Computed properties of PbGeSi3 (R3m)

This crystal was modelled from SnGeSi3 (R3m; itself made from Si by substitution) by replacing Sn by Pb.

Structure relaxed by r2SCAN in our DFT code. Relaxed separately: PBEsol (our DFT code).

Computing times, on virtual CPUs of a shared AMD EPYC server
Method | k-points | One run
r2SCAN (our DFT code) | 9×9×9 | 3.5 min on 1 CPU
PBEsol (our DFT code) | 9×9×9 | 2.2 min on 1 CPU
MS2 (VASP) | 9×9×9 | not given
mBEEF (VASP) | 9×9×9 | not given
HSE06 (our DFT code) | 9×9×9 | 1.9 min on 16 CPUs
HISS (our DFT code) | 9×9×9 | 1.7 min on 16 CPUs
One run is the wall time to compute the 10-atom cell from scratch, at fixed geometry with those k-points, plus any analysis of its bands, orbitals and charges, which differs between methods.

For the thermal conductivity, force constants were fitted to randomly displaced supercells, with k-meshes of their own, for the phonons' Boltzmann equation with three-phonon, four-phonon and isotope scattering. The crystal is perfect, ordered and at its 0 K volume, and conduction and scattering by electrons are left out. With r2SCAN or PBEsol, half of about 90 measured crystals came within a fifth and nine in ten within a factor of 2, not counting the softest and most anharmonic, for which no value is given. Where a gap was too narrow for Born charges, long-range dipole forces are left out, which in tests changed a value by up to about 10%. A random alloy can conduct several times less than an ordered one, and tens of times less if its masses differ widely.

data_PbGeSi3
_symmetry_space_group_name_H-M 'R3m'
_symmetry_Int_Tables_number 160
_cell_length_a 4.07
_cell_length_b 4.07
_cell_length_c 50.472
_cell_angle_alpha 90
_cell_angle_beta 90
_cell_angle_gamma 120
loop_
_atom_site_label
_atom_site_fract_x
_atom_site_fract_y
_atom_site_fract_z
Si1 0 0 0.0482
Si2 0 0 0.7012
Si3 0 0 0.4441
Si4 0 0 0.852
Si5 0 0 0.8976
Si6 0 0 0.6545
Ge1 0 0 0.0961
Ge2 0 0 0.3066
Pb1 0 0 0.497
Pb2 0 0 0.2526

Method | Formation energy (eV/atom) | Volume per atom (Å³) | Mean lattice thermal conductivity at 300 K (W/(m K)) | Bulk modulus (GPa)
r2SCAN | 0.241 | 24.14 | 17.1 | n/a
PBEsol | 0.250 | 23.94 | 9.8 | 64

It has no band gap in r2SCAN. It has none in HSE06 or HISS either. With a new fit of force constants to other supercells, with denser k-meshes, and a denser mesh of phonons, r2SCAN gives a mean lattice thermal conductivity at 300 K of 19.3 W/(m K).

At 0 K, r2SCAN finds no imaginary vibration at the zone centre. In r2SCAN it is unstable against its elements.